Relaxed structures: Ca3ZrPd4

Films of Ca3ZrPd4 with (110) faces were cut to different thicknesses. Each has the bulk's composition, and bare surfaces. Indices refer to the conventional cell of the ordered crystal (P4/mmm). The in-plane lattice was held at the bulk's, and all atoms relaxed.

Ca3ZrPd4 (P4/mmm), relaxed in PBEsol:
{"group": "P4/mmm", "cell": {"a": 3.384, "c": 14.247}, "sites": [["Ca", "1a", 0, 0, 0], ["Ca", "2g", 0, 0, 0.2524], ["Pd", "2h", 0.5, 0.5, 0.1265], ["Pd", "2h", 0.5, 0.5, 0.3989], ["Zr", "1b", 0, 0, 0.5]]}

The (110) surface of Ca3ZrPd4 (P4/mmm), 4.8 Å film, relaxed in r2SCAN:
16
Lattice="14.3554 0 0 0 4.835 0 0 0 15.4039" pbc="T T F"
Ca 0 2.418 6.243
Ca 3.648 2.418 6.342
Ca 10.707 2.418 6.342
Zr 7.178 2.418 6.502
Pd 5.702 0 6.79
Pd 8.653 0 6.79
Pd 1.779 0 6.927
Pd 12.577 0 6.927
Pd 1.779 2.418 8.477
Pd 12.577 2.418 8.477
Pd 5.702 2.418 8.613
Pd 8.653 2.418 8.613
Zr 7.178 0 8.902
Ca 3.648 0 9.062
Ca 10.707 0 9.062
Ca 0 0 9.161

The (110) surface of Ca3ZrPd4 (P4/mmm), 4.8 Å film, relaxed in PBEsol:
16
Lattice="14.246 0 0 0 4.7851 0 0 0 15.4039" pbc="T T F"
Ca 0 2.393 6.241
Ca 3.622 2.393 6.351
Ca 10.624 2.393 6.351
Zr 7.123 2.393 6.5
Pd 5.658 0 6.8
Pd 8.588 0 6.8
Pd 1.755 0 6.944
Pd 12.491 0 6.944
Pd 1.755 2.393 8.46
Pd 12.491 2.393 8.46
Pd 5.658 2.393 8.604
Pd 8.588 2.393 8.604
Zr 7.123 0 8.904
Ca 3.622 0 9.053
Ca 10.624 0 9.053
Ca 0 0 9.163

The (110) surface of Ca3ZrPd4 (P4/mmm), 7.2 Å film, relaxed in r2SCAN:
24
Lattice="14.3554 0 0 0 4.835 0 0 0 17.8078" pbc="T T F"
Ca 3.642 2.418 6.306
Ca 10.713 2.418 6.306
Ca 0 2.418 6.351
Zr 7.178 2.418 6.612
Pd 1.821 0 6.702
Pd 5.702 0 6.697
Pd 8.653 0 6.697
Pd 12.535 0 6.702
Ca 0 0 8.904
Ca 3.638 0 8.904
Zr 7.178 0 8.904
Ca 10.718 0 8.904
Pd 1.836 2.418 8.904
Pd 5.707 2.418 8.904
Pd 8.648 2.418 8.904
Pd 12.519 2.418 8.904
Pd 1.821 0 11.105
Pd 5.702 0 11.111
Pd 8.653 0 11.111
Pd 12.535 0 11.105
Zr 7.178 2.418 11.195
Ca 0 2.418 11.456
Ca 3.642 2.418 11.502
Ca 10.713 2.418 11.502

The (110) surface of Ca3ZrPd4 (P4/mmm), 7.2 Å film, relaxed in PBEsol:
24
Lattice="14.246 0 0 0 4.7851 0 0 0 17.8078" pbc="T T F"
Ca 3.616 2.393 6.332
Ca 10.63 2.393 6.332
Ca 0 2.393 6.38
Zr 7.123 2.393 6.624
Pd 1.812 0 6.74
Pd 5.659 0 6.709
Pd 8.587 0 6.709
Pd 12.434 0 6.74
Ca 0 0 8.904
Ca 3.621 0 8.904
Zr 7.123 0 8.904
Ca 10.625 0 8.904
Pd 1.83 2.393 8.904
Pd 5.661 2.393 8.904
Pd 8.585 2.393 8.904
Pd 12.416 2.393 8.904
Pd 1.812 0 11.068
Pd 5.659 0 11.099
Pd 8.587 0 11.099
Pd 12.434 0 11.068
Zr 7.123 2.393 11.183
Ca 0 2.393 11.428
Ca 3.616 2.393 11.476
Ca 10.63 2.393 11.476

The (110) surface of Ca3ZrPd4 (P4/mmm), 9.6 Å film, relaxed in r2SCAN:
32
Lattice="14.3554 0 0 0 4.835 0 0 0 20.2117" pbc="T T F"
Ca 0 2.418 6.183
Ca 3.659 2.418 6.259
Ca 10.696 2.418 6.259
Zr 7.178 2.418 6.592
Pd 1.799 0 6.702
Pd 12.557 0 6.702
Pd 5.695 0 6.776
Pd 8.661 0 6.776
Pd 1.777 2.418 8.564
Pd 12.578 2.418 8.564
Pd 5.696 2.418 8.832
Pd 8.66 2.418 8.832
Ca 0 0 8.946
Ca 3.571 0 8.916
Ca 10.785 0 8.916
Zr 7.178 0 8.967
Zr 7.178 2.418 11.245
Ca 0 2.418 11.266
Ca 3.571 2.418 11.296
Ca 10.785 2.418 11.296
Pd 5.696 0 11.38
Pd 8.66 0 11.38
Pd 1.777 0 11.648
Pd 12.578 0 11.648
Pd 5.695 2.418 13.435
Pd 8.661 2.418 13.435
Pd 1.799 2.418 13.51
Pd 12.557 2.418 13.51
Zr 7.178 0 13.619
Ca 0 0 14.028
Ca 3.659 0 13.953
Ca 10.696 0 13.953

The (110) surface of Ca3ZrPd4 (P4/mmm), 9.6 Å film, relaxed in PBEsol:
32
Lattice="14.246 0 0 0 4.7851 0 0 0 20.2117" pbc="T T F"
Ca 0 2.393 6.217
Ca 3.636 2.393 6.293
Ca 10.61 2.393 6.293
Zr 7.123 2.393 6.609
Pd 1.783 0 6.753
Pd 5.652 0 6.8
Pd 8.594 0 6.8
Pd 12.463 0 6.753
Pd 1.768 2.393 8.565
Pd 12.478 2.393 8.565
Pd 5.652 2.393 8.837
Pd 8.594 2.393 8.837
Ca 3.549 0 8.935
Ca 10.697 0 8.935
Ca 0 0 8.971
Zr 7.123 0 8.979
Ca 0 2.393 11.241
Zr 7.123 2.393 11.233
Ca 3.549 2.393 11.277
Ca 10.697 2.393 11.277
Pd 5.652 0 11.374
Pd 8.594 0 11.374
Pd 1.768 0 11.647
Pd 12.478 0 11.647
Pd 5.652 2.393 13.412
Pd 8.594 2.393 13.412
Pd 1.783 2.393 13.459
Pd 12.463 2.393 13.459
Zr 7.123 0 13.603
Ca 3.636 0 13.919
Ca 10.61 0 13.919
Ca 0 0 13.995

The (110) surface of Ca3ZrPd4 (P4/mmm), 12.0 Å film, relaxed in r2SCAN:
40
Lattice="14.3554 0 0 0 4.835 0 0 0 22.6157" pbc="T T F"
Ca 0 2.418 6.179
Ca 3.656 2.418 6.239
Ca 10.7 2.418 6.239
Zr 7.178 2.418 6.622
Pd 1.824 0 6.651
Pd 12.531 0 6.651
Pd 5.706 0 6.752
Pd 8.649 0 6.752
Pd 1.794 2.418 8.621
Pd 12.561 2.418 8.621
Ca 0 0 8.858
Ca 3.595 0 8.867
Ca 10.76 0 8.867
Pd 5.712 2.418 8.881
Pd 8.643 2.418 8.881
Zr 7.178 0 8.964
Pd 1.768 0 11.308
Pd 5.682 0 11.308
Pd 8.674 0 11.308
Pd 12.588 0 11.308
Ca 0 2.418 11.308
Ca 3.528 2.418 11.308
Zr 7.178 2.418 11.308
Ca 10.827 2.418 11.308
Ca 3.595 0 13.749
Zr 7.178 0 13.652
Ca 10.76 0 13.749
Pd 5.712 2.418 13.735
Pd 8.643 2.418 13.735
Ca 0 0 13.758
Pd 1.794 2.418 13.995
Pd 12.561 2.418 13.995
Pd 5.706 0 15.864
Pd 8.649 0 15.864
Pd 1.824 0 15.965
Pd 12.531 0 15.965
Zr 7.178 2.418 15.993
Ca 0 2.418 16.437
Ca 3.656 2.418 16.376
Ca 10.7 2.418 16.376

The (110) surface of Ca3ZrPd4 (P4/mmm), 12.0 Å film, relaxed in PBEsol:
40
Lattice="14.246 0 0 0 4.7851 0 0 0 22.6157" pbc="T T F"
Ca 0 2.393 6.239
Ca 3.631 2.393 6.29
Ca 10.615 2.393 6.29
Pd 1.812 0 6.718
Pd 12.434 0 6.718
Zr 7.123 2.393 6.65
Pd 5.661 0 6.787
Pd 8.585 0 6.787
Pd 1.786 2.393 8.648
Pd 12.46 2.393 8.648
Ca 0 0 8.895
Ca 3.576 0 8.898
Ca 10.671 0 8.898
Pd 5.667 2.393 8.899
Pd 8.579 2.393 8.899
Zr 7.123 0 8.983
Pd 1.761 0 11.308
Pd 5.638 0 11.308
Pd 8.608 0 11.308
Pd 12.485 0 11.308
Ca 0 2.393 11.308
Ca 3.503 2.393 11.308
Zr 7.123 2.393 11.308
Ca 10.743 2.393 11.308
Zr 7.123 0 13.632
Ca 0 0 13.721
Ca 3.576 0 13.717
Ca 10.671 0 13.717
Pd 5.667 2.393 13.717
Pd 8.579 2.393 13.717
Pd 1.786 2.393 13.968
Pd 12.46 2.393 13.968
Pd 5.661 0 15.829
Pd 8.585 0 15.829
Pd 1.812 0 15.898
Pd 12.434 0 15.898
Zr 7.123 2.393 15.966
Ca 3.631 2.393 16.326
Ca 10.615 2.393 16.326
Ca 0 2.393 16.377
